Relaxed structures: YCo5

The amount of Cu in YCo5 was varied, by putting it in place of one Co atom (6-fold site) in cells of 36, 18 and 12 atoms. In each cell the atoms and the lattice relaxed.

YCo5 (P6/mmm), spin-polarized, relaxed in PBEsol (VASP):
{"group": "P6/mmm", "cell": {"a": 4.831, "c": 3.891}, "sites": [["Co", "2c", "1/3", "2/3", 0], ["Co", "3g", 0, 0.5, 0.5], ["Y", "1a", 0, 0, 0]]}

Cu substituting for Co (6-fold site) in YCo5 (P6/mmm), 3.33% Cu, spin-polarized, relaxed in PBEsol (VASP):
{"group": "P-62m", "cell": {"a": 8.372, "c": 7.792}, "sites": [["Co", "1b", 0, 0, 0.5], ["Co", "2c", "1/3", "2/3", 0], ["Co", "2d", "1/3", "2/3", 0.5], ["Co", "3f", 0, 0.34, 0], ["Co", "3g", 0, 0.3288, 0.5], ["Co", "6i", 0, 0.1682, 0.2513], ["Co", "12l", 0.1668, 0.5003, 0.2502], ["Cu", "1a", 0, 0, 0], ["Y", "3f", 0, 0.6689, 0], ["Y", "3g", 0, 0.6648, 0.5]]}

Cu substituting for Co (6-fold site) in YCo5 (P6/mmm), 6.67% Cu, spin-polarized, relaxed in PBEsol (VASP):
{"group": "R32", "cell": {"a": 8.374, "c": 11.705}, "sites": [["Co", "6c", 0, 0, 0.1654], ["Co", "9d", 0, 0.1664, 0], ["Co", "9e", 0, 0.3409, 0.5], ["Co", "18f", 0.0002, 0.1677, 0.6678], ["Cu", "3b", 0, 0, 0.5], ["Y", "9e", 0, 0.6695, 0.5]]}

Cu substituting for Co (6-fold site) in YCo5 (P6/mmm), 10% Cu, spin-polarized, relaxed in PBEsol (VASP):
12
Lattice="4.8321 0 0 -2.4161 4.1847 0 0 0 7.8216" pbc="T T T"
Y 0 0 0
Co 2.416 1.395 0
Cu 0 2.79 0
Co 2.416 0.005 1.97
Co 1.213 2.09 1.97
Co 3.619 2.09 1.97
Y 0 0 3.911
Co 2.416 1.395 3.911
Co 0 2.79 3.911
Co 2.416 0.005 5.851
Co 1.213 2.09 5.851
Co 3.619 2.09 5.851
